Crystal record: In6N3PAs2 (P31m)

The starting structure is that of InN (P6_3mc), with 1/3 of the N replaced by As and 1/6 of the N replaced by P in one ordered arrangement.

r2SCAN: meta-GGA DFT (VASP), gave the structure
PBEsol: plane-wave DFT (VASP), relaxed for itself
PET-OMAD-S: machine-learned potential, relaxed for itself

Computing times, on virtual CPUs of a shared Intel Xeon server
Method | k-points | One run
r2SCAN (VASP) | 6×6×5 | 2.8 min on 6 CPUs
PBEsol (VASP) | 6×6×5 | 4 min on 2 CPUs
MS-B86bl (VASP) | 6×6×5 | 7 min on 2 CPUs
HSE06 (VASP) | 6×6×6 | 58 min on 16 CPUs
PET-OMAD-S | n/a | under 1 s on 1 CPU
One run is the wall time to compute the 12-atom cell from scratch, at fixed geometry with those k-points, plus any analysis of its bands, orbitals and charges, which differs between methods. HSE06 (VASP) takes its exact exchange from every second k-point along each axis.

The formation energy's elemental references include orthorhombic P. The density of states is a broadened average over interpolated bands, and can be 20% or more from the value at the Fermi level itself.

Formation energy (eV/atom): r2SCAN gives −0.018, PBEsol gives 0.101, PET-OMAD-S gives 0.105
Volume per atom (Å³): r2SCAN gives 21.14, PBEsol gives 20.88, PET-OMAD-S gives 20.95
Bulk modulus (GPa): PET-OMAD-S gives 79
Density of states within 0.4 eV of E_F (states/eV per atom): r2SCAN gives 0.13, PBEsol gives 0.16

It has no band gap in r2SCAN. It has none in HSE06 either.

At 0 K, PET-OMAD-S finds no imaginary vibration at the zone centre.

data_In6N3PAs2
_symmetry_space_group_name_H-M 'P31m'
_symmetry_Int_Tables_number 157
_cell_length_a 6.715
_cell_length_b 6.715
_cell_length_c 6.498
_cell_angle_alpha 90
_cell_angle_beta 90
_cell_angle_gamma 120
loop_
_atom_site_label
_atom_site_fract_x
_atom_site_fract_y
_atom_site_fract_z
N1 0 0.6693 0.1207
P1 0 0 0.6296
As1 0.3333 0.6667 0.6317
In1 0 0.6743 0.4547
In2 0.3333 0.6667 0.0377
In3 0 0 0.0257